Crystal record: Ti6Sn2Pt (P-62m)

This crystal was derived from Ti6Ge2Si (P-62m) by replacing Si by Pt, then replacing Ge by Sn.

How was it computed?
Our DFT code relaxed the cell in r2SCAN, with our DFT code's soft PAW datasets, plane waves to 500 eV, Gaussian smearing of 0.1 eV. A copy was also relaxed with the hybrid HSE06 (our DFT code), PBEsol (Quantum ESPRESSO) and the machine-learned potential PET-OMat-S.

Computing times, on virtual CPUs of a shared AMD EPYC server
Method | k-points | One run
r2SCAN (our DFT code) | 5×5×9 | 62 s on 1 CPU
r2SCAN (VASP) | 5×5×9 | not given
PBEsol (Quantum ESPRESSO) | 5×5×9 | not given
MGGAC (VASP) | 5×5×9 | not given
LAK (VASP) | 5×5×9 | not given
HSE06 (our DFT code) | 5×5×9 | 2.2 min on 6 CPUs
HISS (our DFT code) | 5×5×9 | 3.7 min on 6 CPUs
PET-OMat-S | n/a | under 1 s on 1 CPU
One run is the wall time to compute the 9-atom cell from scratch, at fixed geometry with those k-points, plus any analysis of its bands, orbitals and charges, which differs between methods.

HSE06 tends to make a metal's bands too wide and its moments too large, so a GGA is often nearer to measurement. The density of states is a broadened average over interpolated bands, and can be 20% or more from the value at the Fermi level itself. The k-mesh alone can make changes of about 3% in the density of states, so its trend here is hardly resolved.

Where are the atoms?
data_Ti6Sn2Pt
_symmetry_space_group_name_H-M 'P-62m'
_symmetry_Int_Tables_number 189
_cell_length_a 7.551
_cell_length_b 7.551
_cell_length_c 3.303
_cell_angle_alpha 90
_cell_angle_beta 90
_cell_angle_gamma 120
loop_
_atom_site_label
_atom_site_fract_x
_atom_site_fract_y
_atom_site_fract_z
Pt1 0 0 0.5
Ti1 0 0.7427 0
Ti2 0 0.392 0.5
Sn1 0.3333 0.6667 0

What is known of its stability?
At 0 K, PET-OMat-S finds no imaginary vibration in a supercell of 36 atoms.

What does the calculation predict?
Property | r2SCAN | HSE06 | PBEsol | PET-OMat-S
Formation energy (eV/atom) | −0.490 | −0.484 | −0.481 | −0.442
Volume per atom (Å³) | 18.12 | 17.89 | 17.67 | 18.32
Bulk modulus (GPa) | n/a | n/a | n/a | 118
Density of states within 0.4 eV of E_F (states/eV per atom) | 0.96 | 0.67 | 1.04 | n/a

It has no band gap in r2SCAN, and the states at the Fermi level are mainly Ti d. It has none in HSE06 or HISS either.